Computed properties of NiAg7Au4In4 (P-43m)

NiAg7Au4In4 was built from Ni2AuIn (Fm-3m) by replacing 87.5% of the Ni by Ag in an ordered pattern.

How was it computed?
We optimised the atoms and lattice with plane-wave r2SCAN in VASP, keeping the symmetry. We then ran the hybrid HSE06 (VASP) on the result. For comparison we relaxed it with PBEsol (VASP).

Computing times, on virtual CPUs of a shared Intel Xeon server
Method | k-points | One run
r2SCAN (VASP) | 6×6×6 | 3.5 min on 8 CPUs
PBEsol (VASP) | 6×6×6 | 2.3 min on 4 CPUs
HSE06 (VASP) | 6×6×6 | 54 min on 16 CPUs
One run is the wall time to compute the 16-atom cell from scratch, at fixed geometry with those k-points, plus any analysis of its bands, orbitals and charges, which differs between methods. HSE06 (VASP) takes its exact exchange from every second k-point along each axis.

A machine-learned potential finds that this structure, once disturbed, distorts and gains at least 17 meV per atom. In a related crystal, the refractive index at 589 nm still moved on a denser k-mesh. The properties listed below are for a state with no moment on Ni. Optical values are for the mean permittivity over polarisations, from direct transitions, broadened by 0.1 eV or more, and lack excitons, local fields and phonons. They have a k-mesh of their own (8×8×8), which can leave them a few per cent off. Free electrons have Gaussian fillings of 0.2 eV here, and an assumed damping of 0.1 eV. In tests on known metals, the reflectance of orange or red light was typically 5 points off, but up to 30 in coloured ones such as copper and gold. In tests on known crystals, the index and extinction at 193 nm were typically 0.1 off, and at times 0.6. HSE06 tends to make a metal's bands too wide and its moments too large, so a GGA is often nearer to measurement. The density of states is a broadened average over interpolated bands, and can be 20% or more from the value at the Fermi level itself.

Where are the atoms?
The crystal is cubic, P-43m (No. 215), with a = 6.599 Å. Its sites are Ag 3c (0, 1/2, 1/2), 1a (0, 0, 0), 3d (0, 0, 1/2); Ni 1b (1/2, 1/2, 1/2); In 4e (0.261, 0.261, 0.739); Au 4e (0.259, 0.259, 0.259).

What does the calculation predict?
Formation energy (eV/atom): r2SCAN gives −0.050, PBEsol gives −0.062
Volume per atom (Å³): r2SCAN gives 17.96, PBEsol gives 17.39
Reflectance at 589 nm (%): r2SCAN gives 67.5, PBEsol gives 69.2
Refractive index at 589 nm: r2SCAN gives 1.78, PBEsol gives 1.66
Extinction coefficient at 193 nm: r2SCAN gives 1.44, PBEsol gives 1.49
Density of states within 0.4 eV of E_F (states/eV per atom): r2SCAN gives 0.32, HSE06 gives 0.26, PBEsol gives 0.33

It has no band gap in r2SCAN. It has none in HSE06 either.